Tetragonal Au2InAg2Sb from first principles

This crystal was built from Au2InSn2Sb (P-4m2; itself made from AuIn2 by substitution) by replacing Sn by Ag.

r2SCAN: meta-GGA DFT, gave the structure
PBEsol: plane-wave DFT, relaxed for itself

Computing times, on virtual CPUs of a shared AMD EPYC server
Method | k-points | One run
r2SCAN | 8×8×6 | 79 s on 1 CPU
PBEsol | 8×8×6 | 61 s on 1 CPU
r2SCAN+SOC | 8×8×6 | 1.9 min on 2 CPUs
HSE06 | 7×7×5 | 52 s on 6 CPUs
HISS | 7×7×5 | 51 s on 6 CPUs
One run is the wall time to compute the 6-atom cell from scratch, at fixed geometry with those k-points, plus any analysis of its bands, orbitals and charges, which differs between methods.

The plasma energy is the unscreened one, from the bands' slopes on the Fermi surface, which was sampled on a fine grid of its own, and not on the k-mesh. It is not the plasmon's energy, which is shifted by transitions between bands. Among metals that have been measured, Drude fits to optical data mostly come within 10% of such values for simple and noble metals. They are up to about 40% lower for transition metals and their compounds, and lower still for strongly correlated ones. The mean over directions is a root mean square. Spin-orbit coupling can matter with Au: in tests on metals with 5d elements, it lowered the plasma energy by 5% typically and 17% at most. The product ρλ of resistivity and mean free path follows from the Fermi surface alone, which was sampled on a fine grid of its own, and not on the k-mesh. It assumes one mean free path λ for all electrons, and gives neither ρ nor λ by itself. The smaller it is, the less resistivity a thin film's or wire's surfaces add. As a guide to real films it is rough: among metals that have been measured, fits to resistivity against thickness match it for some, and are larger for most, at times tenfold. The mean over directions is a harmonic one. Spin-orbit coupling can matter with Au: in tests on W and Pt, it raised ρλ by 10 to 25%.

The crystal is tetragonal (P-4m2). Its primitive cell in POSCAR format:
Au2InAg2Sb
1.0
4.4416 0 0
0 4.4416 0
0 0 6.8294
In Ag Sb Au
1 2 1 2
Direct
0 0 0
0.5 0.5 0.5
0.5 0.5 0
0 0 0.5
0.5 0 0.7511
0 0.5 0.2489

Property | Method and value
Formation energy (eV/atom) | r2SCAN gives −0.060, PBEsol gives −0.022
Volume per atom (Å³) | r2SCAN gives 22.45, PBEsol gives 21.83
Drude plasma energy (mean over directions), in eV | r2SCAN gives 5.58, PBEsol gives 5.76
Resistivity times mean free path, ρλ (mean over directions), in 10⁻¹⁶ Ω m² | r2SCAN gives 15.8, PBEsol gives 14.3

It has no band gap in r2SCAN. It has none in HSE06 or HISS either.

At 0 K, PBEsol finds an imaginary vibration in a supercell of 108 atoms, which may only come from too few k-points.